Relaxed structures: MgCd3Se2Te2

In MgCd3Se2Te2, every Mg atom was replaced by Ca or Hg. Each began in the structure of MgCd3Se2Te2, and the atoms and the lattice relaxed within its symmetry.

MgCd3Se2Te2 (P3m1), relaxed in WC (GPAW):
{"group": "P3m1", "cell": {"a": 4.43, "c": 14.487}, "sites": [["Cd", "1b", "1/3", "2/3", 0.9997], ["Cd", "1c", "2/3", "1/3", 0.2363], ["Cd", "1c", "2/3", "1/3", 0.7648], ["Mg", "1b", "1/3", "2/3", 0.499], ["Se", "1b", "1/3", "2/3", 0.1821], ["Se", "1c", "2/3", "1/3", 0.9464], ["Te", "1b", "1/3", "2/3", 0.6917], ["Te", "1c", "2/3", "1/3", 0.43]]}

MgCd3Se2Te2 (P3m1), relaxed in MS0 (VASP):
{"group": "P3m1", "cell": {"a": 4.472, "c": 14.611}, "sites": [["Cd", "1b", "1/3", "2/3", 0.9995], ["Cd", "1c", "2/3", "1/3", 0.238], ["Cd", "1c", "2/3", "1/3", 0.7629], ["Mg", "1b", "1/3", "2/3", 0.4992], ["Se", "1b", "1/3", "2/3", 0.1823], ["Se", "1c", "2/3", "1/3", 0.945], ["Te", "1b", "1/3", "2/3", 0.6912], ["Te", "1c", "2/3", "1/3", 0.4318]]}

MgCd3Se2Te2 (P3m1), relaxed in r2SCANh (VASP):
{"group": "P3m1", "cell": {"a": 4.464, "c": 14.563}, "sites": [["Cd", "1b", "1/3", "2/3", 0.9998], ["Cd", "1c", "2/3", "1/3", 0.237], ["Cd", "1c", "2/3", "1/3", 0.7641], ["Mg", "1b", "1/3", "2/3", 0.4984], ["Se", "1b", "1/3", "2/3", 0.1825], ["Se", "1c", "2/3", "1/3", 0.9462], ["Te", "1b", "1/3", "2/3", 0.6902], ["Te", "1c", "2/3", "1/3", 0.4319]]}

MgCd3Se2Te2 (P3m1), relaxed in HSE06 (VASP):
{"group": "P3m1", "cell": {"a": 4.475, "c": 14.616}, "sites": [["Cd", "1b", "1/3", "2/3", 0], ["Cd", "1c", "2/3", "1/3", 0.2374], ["Cd", "1c", "2/3", "1/3", 0.7637], ["Mg", "1b", "1/3", "2/3", 0.4985], ["Se", "1b", "1/3", "2/3", 0.1826], ["Se", "1c", "2/3", "1/3", 0.9457], ["Te", "1b", "1/3", "2/3", 0.69], ["Te", "1c", "2/3", "1/3", 0.4321]]}

CaCd3Se2Te2 (P3m1), relaxed in PBEsol (VASP):
{"group": "P3m1", "cell": {"a": 4.481, "c": 15.128}, "sites": [["Ca", "1b", "1/3", "2/3", 0.5035], ["Cd", "1b", "1/3", "2/3", 0.0005], ["Cd", "1c", "2/3", "1/3", 0.225], ["Cd", "1c", "2/3", "1/3", 0.777], ["Se", "1b", "1/3", "2/3", 0.1755], ["Se", "1c", "2/3", "1/3", 0.9512], ["Te", "1b", "1/3", "2/3", 0.7067], ["Te", "1c", "2/3", "1/3", 0.4105]]}

CaCd3Se2Te2 (P3m1), relaxed in WC (GPAW):
{"group": "P3m1", "cell": {"a": 4.472, "c": 15.111}, "sites": [["Ca", "1b", "1/3", "2/3", 0.5036], ["Cd", "1b", "1/3", "2/3", 0.0005], ["Cd", "1c", "2/3", "1/3", 0.2248], ["Cd", "1c", "2/3", "1/3", 0.7773], ["Se", "1b", "1/3", "2/3", 0.1753], ["Se", "1c", "2/3", "1/3", 0.9513], ["Te", "1b", "1/3", "2/3", 0.7073], ["Te", "1c", "2/3", "1/3", 0.4099]]}

CaCd3Se2Te2 (P3m1), relaxed in MS0 (VASP):
{"group": "P3m1", "cell": {"a": 4.538, "c": 15.247}, "sites": [["Ca", "1b", "1/3", "2/3", 0.5029], ["Cd", "1b", "1/3", "2/3", 0.0009], ["Cd", "1c", "2/3", "1/3", 0.2258], ["Cd", "1c", "2/3", "1/3", 0.7761], ["Se", "1b", "1/3", "2/3", 0.1756], ["Se", "1c", "2/3", "1/3", 0.9506], ["Te", "1b", "1/3", "2/3", 0.7079], ["Te", "1c", "2/3", "1/3", 0.4102]]}

CaCd3Se2Te2 (P3m1), relaxed in HSE06 (VASP):
{"group": "P3m1", "cell": {"a": 4.538, "c": 15.22}, "sites": [["Ca", "1b", "1/3", "2/3", 0.5027], ["Cd", "1b", "1/3", "2/3", 0.0006], ["Cd", "1c", "2/3", "1/3", 0.2253], ["Cd", "1c", "2/3", "1/3", 0.7764], ["Se", "1b", "1/3", "2/3", 0.1758], ["Se", "1c", "2/3", "1/3", 0.951], ["Te", "1b", "1/3", "2/3", 0.7066], ["Te", "1c", "2/3", "1/3", 0.4116]]}

HgCd3Se2Te2 (P3m1), relaxed in r2SCAN (VASP):
{"group": "P3m1", "cell": {"a": 4.498, "c": 14.66}, "sites": [["Cd", "1b", "1/3", "2/3", 0.9994], ["Cd", "1c", "2/3", "1/3", 0.2338], ["Cd", "1c", "2/3", "1/3", 0.7652], ["Hg", "1b", "1/3", "2/3", 0.501], ["Se", "1b", "1/3", "2/3", 0.1814], ["Se", "1c", "2/3", "1/3", 0.9469], ["Te", "1b", "1/3", "2/3", 0.694], ["Te", "1c", "2/3", "1/3", 0.4282]]}

HgCd3Se2Te2 (P3m1), relaxed in PBEsol (VASP):
{"group": "P3m1", "cell": {"a": 4.457, "c": 14.548}, "sites": [["Cd", "1b", "1/3", "2/3", 0.9993], ["Cd", "1c", "2/3", "1/3", 0.2337], ["Cd", "1c", "2/3", "1/3", 0.7654], ["Hg", "1b", "1/3", "2/3", 0.5013], ["Se", "1b", "1/3", "2/3", 0.1815], ["Se", "1c", "2/3", "1/3", 0.9468], ["Te", "1b", "1/3", "2/3", 0.6937], ["Te", "1c", "2/3", "1/3", 0.4282]]}

HgCd3Se2Te2 (P3m1), relaxed in WC (GPAW):
{"group": "P3m1", "cell": {"a": 4.45, "c": 14.526}, "sites": [["Cd", "1b", "1/3", "2/3", 0.9992], ["Cd", "1c", "2/3", "1/3", 0.2334], ["Cd", "1c", "2/3", "1/3", 0.7656], ["Hg", "1b", "1/3", "2/3", 0.5016], ["Se", "1b", "1/3", "2/3", 0.1813], ["Se", "1c", "2/3", "1/3", 0.9469], ["Te", "1b", "1/3", "2/3", 0.6944], ["Te", "1c", "2/3", "1/3", 0.4276]]}

HgCd3Se2Te2 (P3m1), relaxed in MS0 (VASP):
{"group": "P3m1", "cell": {"a": 4.478, "c": 14.63}, "sites": [["Cd", "1b", "1/3", "2/3", 0.9994], ["Cd", "1c", "2/3", "1/3", 0.2365], ["Cd", "1c", "2/3", "1/3", 0.763], ["Hg", "1b", "1/3", "2/3", 0.5009], ["Se", "1b", "1/3", "2/3", 0.1821], ["Se", "1c", "2/3", "1/3", 0.9451], ["Te", "1b", "1/3", "2/3", 0.6919], ["Te", "1c", "2/3", "1/3", 0.4311]]}

HgCd3Se2Te2 (P3m1), relaxed in r2SCANh (VASP):
{"group": "P3m1", "cell": {"a": 4.487, "c": 14.609}, "sites": [["Cd", "1b", "1/3", "2/3", 0.9992], ["Cd", "1c", "2/3", "1/3", 0.2339], ["Cd", "1c", "2/3", "1/3", 0.7651], ["Hg", "1b", "1/3", "2/3", 0.5008], ["Se", "1b", "1/3", "2/3", 0.1815], ["Se", "1c", "2/3", "1/3", 0.947], ["Te", "1b", "1/3", "2/3", 0.6939], ["Te", "1c", "2/3", "1/3", 0.4286]]}

HgCd3Se2Te2 (P3m1), relaxed in HSE06 (VASP):
{"group": "P3m1", "cell": {"a": 4.499, "c": 14.665}, "sites": [["Cd", "1b", "1/3", "2/3", 0.9995], ["Cd", "1c", "2/3", "1/3", 0.2345], ["Cd", "1c", "2/3", "1/3", 0.7647], ["Hg", "1b", "1/3", "2/3", 0.5007], ["Se", "1b", "1/3", "2/3", 0.1816], ["Se", "1c", "2/3", "1/3", 0.9465], ["Te", "1b", "1/3", "2/3", 0.6934], ["Te", "1c", "2/3", "1/3", 0.4291]]}
